Relaxed structures: Al2AsSb

In Al2AsSb, one Sb atom in 7 was replaced by Ge or Sn. All runs used one cell of 28 atoms, in which the atoms and the lattice relaxed.

Ge substituting for Sb in Al2AsSb (R3m), 1 in 7, relaxed in r2SCAN (VASP):
{"group": "R3", "cell": {"a": 10.977, "c": 20.645}, "sites": [["Al", "3a", 0, 0, 0.4533], ["Al", "3a", 0, 0, 0.9488], ["Al", "9b", 0.0433, 0.2201, 0.1177], ["Al", "9b", 0.0479, 0.2392, 0.6071], ["Al", "9b", 0.1425, 0.7134, 0.9412], ["Al", "9b", 0.1439, 0.7156, 0.4535], ["As", "3a", 0, 0, 0.5719], ["As", "9b", 0.0468, 0.2369, 0.2372], ["As", "9b", 0.144, 0.7136, 0.5723], ["Ge", "3a", 0, 0, 0.0684], ["Sb", "9b", 0.0494, 0.2415, 0.7365], ["Sb", "9b", 0.1436, 0.7183, 0.0705]]}

Ge substituting for Sb in Al2AsSb (R3m), 1 in 7, relaxed in PBEsol (VASP):
{"group": "R3", "cell": {"a": 10.962, "c": 20.643}, "sites": [["Al", "3a", 0, 0, 0.0248], ["Al", "3a", 0, 0, 0.5199], ["Al", "9b", 0.043, 0.2195, 0.6893], ["Al", "9b", 0.0482, 0.2394, 0.1786], ["Al", "9b", 0.1425, 0.7134, 0.5128], ["Al", "9b", 0.1437, 0.7155, 0.0248], ["As", "3a", 0, 0, 0.1436], ["As", "9b", 0.0467, 0.237, 0.8087], ["As", "9b", 0.144, 0.7133, 0.1437], ["Ge", "3a", 0, 0, 0.6394], ["Sb", "9b", 0.0492, 0.2417, 0.3078], ["Sb", "9b", 0.1439, 0.7189, 0.6419]]}

Sn substituting for Sb in Al2AsSb (R3m), 1 in 7, relaxed in r2SCAN (VASP):
{"group": "R3", "cell": {"a": 11.038, "c": 20.784}, "sites": [["Al", "3a", 0, 0, 0.0246], ["Al", "3a", 0, 0, 0.513], ["Al", "9b", 0.0463, 0.2335, 0.6921], ["Al", "9b", 0.049, 0.2389, 0.1795], ["Al", "9b", 0.1419, 0.7149, 0.0238], ["Al", "9b", 0.1427, 0.7146, 0.5124], ["As", "3a", 0, 0, 0.1433], ["As", "9b", 0.0479, 0.2392, 0.8105], ["As", "9b", 0.1424, 0.7142, 0.1419], ["Sb", "9b", 0.0483, 0.2391, 0.3084], ["Sb", "9b", 0.1443, 0.7169, 0.6413], ["Sn", "3a", 0, 0, 0.6392]]}
